Sn2GePb (Pmm2)

Sn2GePb was built from Sn2GeSi (Pmm2; itself made from Ge by substitution) by replacing Si by Pb.

How was it computed?
GPAW relaxed the cell in PBE, with GPAW's PBE PAW data sets, plane waves to 550 eV, Gaussian smearing of 0.1 eV. A copy was also relaxed with the machine-learned potential SevenNet-0 and SCAN (VASP).

Computing times, on virtual CPUs of a shared server
Method | k-points | One run
PBE (GPAW) | 9×9×6 | 4.5 min on 2 CPUs
SCAN (VASP) | 9×9×6 | not given
SevenNet-0 | n/a | under 1 s on 1 CPU
One run is the wall time to compute the 4-atom cell from scratch, at fixed geometry with those k-points, plus any analysis of its bands, orbitals and charges, which differs between methods.

The density of states is a broadened average over interpolated bands, and can be 20% or more from the value at the Fermi level itself.

Where are the atoms?
data_Sn2GePb
_symmetry_space_group_name_H-M 'Pmm2'
_symmetry_Int_Tables_number 25
_cell_length_a 4.581
_cell_length_b 4.628
_cell_length_c 6.568
_cell_angle_alpha 90
_cell_angle_beta 90
_cell_angle_gamma 90
loop_
_atom_site_label
_atom_site_fract_x
_atom_site_fract_y
_atom_site_fract_z
Pb1 0.5 0.5 0.4829
Ge1 0.5 0 0.2437
Sn1 0 0 0.0148
Sn2 0 0.5 0.7585

What does the calculation predict?
Property | PBE | SevenNet-0 | SCAN
Formation energy (eV/atom) | 0.121 | 0.128 | 0.099
Volume per atom (Å³) | 34.81 | 35.39 | 33.41
Bulk modulus (GPa) | n/a | 35 | n/a
Density of states at E_F (states/eV per atom) | 0.16 | n/a | 0.14
Shear modulus (GPa) | n/a | 7 | n/a
Debye temperature from elasticity (K) | n/a | 110 | n/a

It has no band gap in PBE, and the states at the Fermi level are mainly Sn p and Pb p. Local-orbital PBE in the program CP2K disagrees on the Debye temperature from elasticity, giving 177 K.

What is known of its stability?
At 0 K, PBE finds no imaginary vibration at the zone centre. In PBE it is unstable against its elements.